Relaxed structures: NbCrNi14

In NbCrNi14, one Ni atom in 28 (site 1 of 5) was replaced by Mn, Zn or Ag. All runs used one cell of 32 atoms, in which the atoms and the lattice relaxed.

Mn substituting for Ni (site 1 of 5) in NbCrNi14 (P4/mmm), 1 in 28, spin-polarized, relaxed in PBEsol:
{"group": "I4/mmm", "cell": {"a": 7.048, "c": 13.997}, "sites": [["Cr", "4d", 0, 0.5, 0.25], ["Mn", "2a", 0, 0, 0], ["Nb", "4e", 0, 0, 0.2496], ["Ni", "2b", 0, 0, 0.5], ["Ni", "4c", 0, 0.5, 0], ["Ni", "8f", 0.25, 0.25, 0.25], ["Ni", "8h", 0.2487, 0.2487, 0.5], ["Ni", "16n", 0, 0.254, 0.3762], ["Ni", "16n", 0, 0.2554, 0.1237]]}

Zn substituting for Ni (site 1 of 5) in NbCrNi14 (P4/mmm), 1 in 28, spin-polarized, relaxed in PBEsol:
{"group": "I4/mmm", "cell": {"a": 7.052, "c": 13.977}, "sites": [["Cr", "4d", 0, 0.5, 0.25], ["Nb", "4e", 0, 0, 0.2496], ["Ni", "2b", 0, 0, 0.5], ["Ni", "4c", 0, 0.5, 0], ["Ni", "8f", 0.25, 0.25, 0.25], ["Ni", "8h", 0.2468, 0.2468, 0.5], ["Ni", "16n", 0, 0.2544, 0.3758], ["Ni", "16n", 0, 0.257, 0.1245], ["Zn", "2a", 0, 0, 0]]}

Ag substituting for Ni (site 1 of 5) in NbCrNi14 (P4/mmm), 1 in 28, spin-polarized, relaxed in PBEsol:
{"group": "I4/mmm", "cell": {"a": 7.08, "c": 14.022}, "sites": [["Ag", "2a", 0, 0, 0], ["Cr", "4d", 0, 0.5, 0.25], ["Nb", "4e", 0, 0, 0.2476], ["Ni", "2b", 0, 0, 0.5], ["Ni", "4c", 0, 0.5, 0], ["Ni", "8f", 0.25, 0.25, 0.25], ["Ni", "8h", 0.2426, 0.2426, 0.5], ["Ni", "16n", 0, 0.252, 0.3752], ["Ni", "16n", 0, 0.2631, 0.1266]]}
